Computed properties of W2PtCuAl8 (P4/mmm)

W2PtCuAl8 was built from Mo2PtCuAl8 (P422; itself made from Al2Cu by substitution) by replacing Mo by W.

Method
Structure relaxed by r2SCAN in the program VASP. Relaxed separately: PBEsol (VASP) and the machine-learned potential PET-OMAD-S.

Computing times, on virtual CPUs of a shared server
Method | k-points | One run
r2SCAN (VASP) | 5×5×6 | not given
r2SCAN (GPAW) | 5×5×6 | 63 s on 8 CPUs
PBEsol (VASP) | 5×5×6 | not given
SCAN (VASP) | 5×5×6 | not given
PET-OMAD-S | n/a | under 1 s on 1 CPU
One run is the wall time to compute the 12-atom cell from scratch, at fixed geometry with those k-points, plus any analysis of its bands, orbitals and charges, which differs between methods.

The density of states is a broadened average over interpolated bands, and can be 20% or more from the value at the Fermi level itself.

Structure
data_W2PtCuAl8
_symmetry_space_group_name_H-M 'P4/mmm'
_symmetry_Int_Tables_number 123
_cell_length_a 6.184
_cell_length_b 6.184
_cell_length_c 5.623
_cell_angle_alpha 90
_cell_angle_beta 90
_cell_angle_gamma 90
loop_
_atom_site_label
_atom_site_fract_x
_atom_site_fract_y
_atom_site_fract_z
Al1 0.2502 0.2502 0.2497
Cu1 0.5 0.5 0
W1 0 0 0
W2 0.5 0.5 0.5
Pt1 0 0 0.5

Properties
Method | Formation energy (eV/atom) | Volume per atom (Å³) | Bulk modulus (GPa) | Density of states within 0.4 eV of E_F (states/eV per atom)
r2SCAN | −0.267 | 17.92 | n/a | 0.17
PBEsol | −0.213 | 17.83 | n/a | 0.19
PET-OMAD-S | −0.190 | 17.84 | 114 | n/a

It has no band gap in r2SCAN. The force field EAM disagrees on the volume per atom, giving 20.98 Å³.

Stability
At 0 K, PET-OMAD-S finds it unstable, with imaginary vibration at the zone centre (down to 121i cm⁻¹).